Relaxed structures: Fe2Co3Ni3

A uniaxial stress strained Fe2Co3Ni3 along [100]. Positive strain is tensile. The atoms and the rest of the lattice relaxed, so that the only stress is the imposed one.

Fe2Co3Ni3 (Pmmm), -2.4% uniaxial strain along [100], spin-polarized, relaxed in PBE (VASP):
{"group": "Pmmm", "cell": {"a": 3.442, "b": 3.594, "c": 7.125}, "sites": [["Co", "1b", 0.5, 0, 0], ["Co", "1d", 0.5, 0, 0.5], ["Co", "1e", 0, 0.5, 0], ["Fe", "2q", 0, 0, 0.2491], ["Ni", "1g", 0, 0.5, 0.5], ["Ni", "2t", 0.5, 0.5, 0.2518]]}

Fe2Co3Ni3 (Pmmm), -1.2% uniaxial strain along [100], spin-polarized, relaxed in PBE (VASP):
{"group": "Pmmm", "cell": {"a": 3.485, "b": 3.579, "c": 7.081}, "sites": [["Co", "1b", 0.5, 0, 0], ["Co", "1d", 0.5, 0, 0.5], ["Co", "1e", 0, 0.5, 0], ["Fe", "2q", 0, 0, 0.2489], ["Ni", "1g", 0, 0.5, 0.5], ["Ni", "2t", 0.5, 0.5, 0.2521]]}

Fe2Co3Ni3 (Pmmm), +1.2% uniaxial strain along [100], spin-polarized, relaxed in PBE (VASP):
{"group": "Pmmm", "cell": {"a": 3.554, "b": 3.569, "c": 6.996}, "sites": [["Co", "1b", 0.5, 0, 0], ["Co", "1e", 0, 0.5, 0], ["Co", "1g", 0, 0.5, 0.5], ["Fe", "2q", 0, 0, 0.2486], ["Ni", "1d", 0.5, 0, 0.5], ["Ni", "2t", 0.5, 0.5, 0.2524]]}

Fe2Co3Ni3 (Pmmm), +2.4% uniaxial strain along [100], spin-polarized, relaxed in PBE (VASP):
{"group": "Pmmm", "cell": {"a": 3.545, "b": 3.612, "c": 6.954}, "sites": [["Co", "1b", 0.5, 0, 0], ["Co", "1e", 0, 0.5, 0], ["Co", "1g", 0, 0.5, 0.5], ["Fe", "2q", 0, 0, 0.2484], ["Ni", "1d", 0.5, 0, 0.5], ["Ni", "2t", 0.5, 0.5, 0.2525]]}

Fe2Co3Ni3 (Pmmm), +2.4% uniaxial strain along [100], other dimensions held, spin-polarized, relaxed in PBE (VASP):
{"group": "Pmmm", "cell": {"a": 3.565, "b": 3.612, "c": 7.038}, "sites": [["Co", "1b", 0.5, 0, 0], ["Co", "1e", 0, 0.5, 0], ["Co", "1g", 0, 0.5, 0.5], ["Fe", "2q", 0, 0, 0.2485], ["Ni", "1d", 0.5, 0, 0.5], ["Ni", "2t", 0.5, 0.5, 0.2526]]}
